Relaxed structures: MoNiAl2

Biaxial strain was applied to MoNiAl2 in the (001) plane. Positive strain is tensile. The atoms and the rest of the lattice relaxed, so that the only stress is the imposed one.

MoNiAl2 (Fm-3m), relaxed in BEEF-vdW (VASP):
{"group": "Fm-3m", "cell": {"a": 6.045}, "sites": [["Al", "8c", 0.25, 0.25, 0.25], ["Mo", "4b", 0, 0, 0.5], ["Ni", "4a", 0, 0, 0]]}

MoNiAl2 (Fm-3m), relaxed in AM05 (Quantum ESPRESSO):
{"group": "Fm-3m", "cell": {"a": 5.971}, "sites": [["Al", "8c", 0.25, 0.25, 0.25], ["Mo", "4b", 0, 0, 0.5], ["Ni", "4a", 0, 0, 0]]}

MoNiAl2 (Fm-3m), relaxed in HSE06 (our DFT code):
{"group": "Fm-3m", "cell": {"a": 5.979}, "sites": [["Al", "8c", 0.25, 0.25, 0.25], ["Mo", "4b", 0, 0, 0.5], ["Ni", "4a", 0, 0, 0]]}

MoNiAl2 (Fm-3m), relaxed in HSE03 (our DFT code):
{"group": "Fm-3m", "cell": {"a": 5.984}, "sites": [["Al", "8c", 0.25, 0.25, 0.25], ["Mo", "4b", 0, 0, 0.5], ["Ni", "4a", 0, 0, 0]]}

MoNiAl2 (Fm-3m), relaxed in LDA (CP2K):
{"group": "Fm-3m", "cell": {"a": 5.899}, "sites": [["Al", "8c", 0.25, 0.25, 0.25], ["Mo", "4b", 0, 0, 0.5], ["Ni", "4a", 0, 0, 0]]}

MoNiAl2 (Fm-3m), +1% biaxial strain in the (001) plane, relaxed in PBEsol (our DFT code):
{"group": "I4/mmm", "cell": {"a": 4.266, "c": 5.905}, "sites": [["Al", "4d", 0, 0.5, 0.25], ["Mo", "2b", 0, 0, 0.5], ["Ni", "2a", 0, 0, 0]]}

MoNiAl2 (Fm-3m), +1% biaxial strain in the (001) plane, relaxed in r2SCAN (our DFT code):
{"group": "I4/mmm", "cell": {"a": 4.277, "c": 5.921}, "sites": [["Al", "4d", 0, 0.5, 0.25], ["Mo", "2b", 0, 0, 0.5], ["Ni", "2a", 0, 0, 0]]}

MoNiAl2 (Fm-3m), +1% biaxial strain in the (001) plane, relaxed in HSE06 (our DFT code):
{"group": "I4/mmm", "cell": {"a": 4.27, "c": 5.922}, "sites": [["Al", "4d", 0, 0.5, 0.25], ["Mo", "2b", 0, 0, 0.5], ["Ni", "2a", 0, 0, 0]]}

MoNiAl2 (Fm-3m), +1% biaxial strain in the (001) plane, relaxed in HSE03 (our DFT code):
{"group": "I4/mmm", "cell": {"a": 4.273, "c": 5.926}, "sites": [["Al", "4d", 0, 0.5, 0.25], ["Mo", "2b", 0, 0, 0.5], ["Ni", "2a", 0, 0, 0]]}

MoNiAl2 (Fm-3m), +1% biaxial strain in the (001) plane, relaxed in LDA (CP2K):
{"group": "I4/mmm", "cell": {"a": 4.213, "c": 5.829}, "sites": [["Al", "4d", 0, 0.5, 0.25], ["Mo", "2b", 0, 0, 0.5], ["Ni", "2a", 0, 0, 0]]}

MoNiAl2 (Fm-3m), +2% biaxial strain in the (001) plane, relaxed in PBEsol (our DFT code):
{"group": "I4/mmm", "cell": {"a": 4.309, "c": 5.846}, "sites": [["Al", "4d", 0, 0.5, 0.25], ["Mo", "2b", 0, 0, 0.5], ["Ni", "2a", 0, 0, 0]]}

MoNiAl2 (Fm-3m), +2% biaxial strain in the (001) plane, relaxed in BEEF-vdW (VASP):
{"group": "I4/mmm", "cell": {"a": 4.36, "c": 5.916}, "sites": [["Al", "4d", 0, 0.5, 0.25], ["Mo", "2b", 0, 0, 0.5], ["Ni", "2a", 0, 0, 0]]}

MoNiAl2 (Fm-3m), +2% biaxial strain in the (001) plane, relaxed in AM05 (Quantum ESPRESSO):
{"group": "I4/mmm", "cell": {"a": 4.307, "c": 5.838}, "sites": [["Al", "4d", 0, 0.5, 0.25], ["Mo", "2b", 0, 0, 0.5], ["Ni", "2a", 0, 0, 0]]}

MoNiAl2 (Fm-3m), +2% biaxial strain in the (001) plane, relaxed in r2SCAN (our DFT code):
{"group": "I4/mmm", "cell": {"a": 4.319, "c": 5.862}, "sites": [["Al", "4d", 0, 0.5, 0.25], ["Mo", "2b", 0, 0, 0.5], ["Ni", "2a", 0, 0, 0]]}

MoNiAl2 (Fm-3m), +2% biaxial strain in the (001) plane, relaxed in HSE06 (our DFT code):
{"group": "I4/mmm", "cell": {"a": 4.312, "c": 5.877}, "sites": [["Al", "4d", 0, 0.5, 0.25], ["Mo", "2b", 0, 0, 0.5], ["Ni", "2a", 0, 0, 0]]}

MoNiAl2 (Fm-3m), +2% biaxial strain in the (001) plane, relaxed in HSE03 (our DFT code):
{"group": "I4/mmm", "cell": {"a": 4.316, "c": 5.88}, "sites": [["Al", "4d", 0, 0.5, 0.25], ["Mo", "2b", 0, 0, 0.5], ["Ni", "2a", 0, 0, 0]]}

MoNiAl2 (Fm-3m), +2% biaxial strain in the (001) plane, relaxed in LDA (CP2K):
{"group": "I4/mmm", "cell": {"a": 4.254, "c": 5.769}, "sites": [["Al", "4d", 0, 0.5, 0.25], ["Mo", "2b", 0, 0, 0.5], ["Ni", "2a", 0, 0, 0]]}

MoNiAl2 (Fm-3m), +3% biaxial strain in the (001) plane, relaxed in PBEsol (our DFT code):
{"group": "I4/mmm", "cell": {"a": 4.351, "c": 5.789}, "sites": [["Al", "4d", 0, 0.5, 0.25], ["Mo", "2b", 0, 0, 0.5], ["Ni", "2a", 0, 0, 0]]}

MoNiAl2 (Fm-3m), +3% biaxial strain in the (001) plane, relaxed in r2SCAN (our DFT code):
{"group": "I4/mmm", "cell": {"a": 4.361, "c": 5.807}, "sites": [["Al", "4d", 0, 0.5, 0.25], ["Mo", "2b", 0, 0, 0.5], ["Ni", "2a", 0, 0, 0]]}

MoNiAl2 (Fm-3m), +3% biaxial strain in the (001) plane, relaxed in HSE06 (our DFT code):
{"group": "I4/mmm", "cell": {"a": 4.355, "c": 5.834}, "sites": [["Al", "4d", 0, 0.5, 0.25], ["Mo", "2b", 0, 0, 0.5], ["Ni", "2a", 0, 0, 0]]}

MoNiAl2 (Fm-3m), +3% biaxial strain in the (001) plane, relaxed in HSE03 (our DFT code):
{"group": "I4/mmm", "cell": {"a": 4.358, "c": 5.834}, "sites": [["Al", "4d", 0, 0.5, 0.25], ["Mo", "2b", 0, 0, 0.5], ["Ni", "2a", 0, 0, 0]]}

MoNiAl2 (Fm-3m), +3% biaxial strain in the (001) plane, relaxed in LDA (CP2K):
{"group": "I4/mmm", "cell": {"a": 4.296, "c": 5.712}, "sites": [["Al", "4d", 0, 0.5, 0.25], ["Mo", "2b", 0, 0, 0.5], ["Ni", "2a", 0, 0, 0]]}

MoNiAl2 (Fm-3m), +3% biaxial strain in the (001) plane, other dimensions held, relaxed in PBEsol (our DFT code):
{"group": "I4/mmm", "cell": {"a": 4.351, "c": 5.974}, "sites": [["Al", "4d", 0, 0.5, 0.25], ["Mo", "2b", 0, 0, 0.5], ["Ni", "2a", 0, 0, 0]]}

MoNiAl2 (Fm-3m), +3% biaxial strain in the (001) plane, other dimensions held, relaxed in r2SCAN (our DFT code):
{"group": "I4/mmm", "cell": {"a": 4.361, "c": 5.988}, "sites": [["Al", "4d", 0, 0.5, 0.25], ["Mo", "2b", 0, 0, 0.5], ["Ni", "2a", 0, 0, 0]]}

MoNiAl2 (Fm-3m), +3% biaxial strain in the (001) plane, other dimensions held, relaxed in HSE06 (our DFT code):
{"group": "I4/mmm", "cell": {"a": 4.355, "c": 5.979}, "sites": [["Al", "4d", 0, 0.5, 0.25], ["Mo", "2b", 0, 0, 0.5], ["Ni", "2a", 0, 0, 0]]}

MoNiAl2 (Fm-3m), +3% biaxial strain in the (001) plane, other dimensions held, relaxed in HSE03 (our DFT code):
{"group": "I4/mmm", "cell": {"a": 4.358, "c": 5.984}, "sites": [["Al", "4d", 0, 0.5, 0.25], ["Mo", "2b", 0, 0, 0.5], ["Ni", "2a", 0, 0, 0]]}

MoNiAl2 (Fm-3m), +3% biaxial strain in the (001) plane, other dimensions held, relaxed in LDA (CP2K):
{"group": "I4/mmm", "cell": {"a": 4.296, "c": 5.899}, "sites": [["Al", "4d", 0, 0.5, 0.25], ["Mo", "2b", 0, 0, 0.5], ["Ni", "2a", 0, 0, 0]]}
